Ta3NbW3 (Amm2)

Ta3NbW3 was modelled from Ta4W3 (I4/mmm) by replacing 25% of the Ta by Nb in an ordered pattern.

How was it computed?
r2SCAN: meta-GGA DFT (VASP), gave the structure
PBEsol: plane-wave DFT (Quantum ESPRESSO), relaxed for itself
PET-MAD-S 1.6: machine-learned potential, relaxed for itself

Computing times, on virtual CPUs of a shared Intel Xeon server
Method | k-points | One run
r2SCAN (VASP) | 7×7×7 | not given
PBEsol (Quantum ESPRESSO) | 7×7×7 | 16 min on 16 CPUs
PET-MAD-S 1.6 | n/a | under 1 s on 1 CPU
One run is the wall time to compute the 14-atom cell from scratch, at fixed geometry with those k-points, plus any analysis of its bands, orbitals and charges, which differs between methods.

The density of states is a broadened average over interpolated bands, and can be 20% or more from the value at the Fermi level itself.

What does the calculation predict?
Formation energy (eV/atom): r2SCAN gives −0.063, PBEsol gives −0.069, PET-MAD-S 1.6 gives −0.054
Volume per atom (Å³): r2SCAN gives 17.03, PBEsol gives 16.63, PET-MAD-S 1.6 gives 17.08
Bulk modulus (GPa): PET-MAD-S 1.6 gives 167
Density of states within 0.4 eV of E_F (states/eV per atom): r2SCAN gives 0.80, PBEsol gives 0.80

It has no band gap in r2SCAN, and the states at the Fermi level are mainly Ta d and W d.

What is known of its stability?
At 0 K, PET-MAD-S 1.6 finds no imaginary vibration in a supercell of 56 atoms.

Where are the atoms?
The crystal is orthorhombic (Amm2). Its primitive cell in fractional coordinates:
a, b, c = 4.558, 4.559, 11.696 Å; α, β, γ = 78.76°, 90°, 90°
Ta 0 0.8549 0.2903
Ta 0.5 0.3548 0.2905
Ta 0.5 0.6454 0.7091
Ta 0 0.5696 0.8608
Ta 0.5 0.0702 0.8597
Ta 0 0.4304 0.1391
Nb 0 0.1451 0.7099
Nb 0.5 0.9299 0.1401
W 0 0.9997 0.0006
W 0.5 0.5001 0.9998
W 0 0.7165 0.567
W 0.5 0.2165 0.567
W 0.5 0.7831 0.4337
W 0 0.2837 0.4325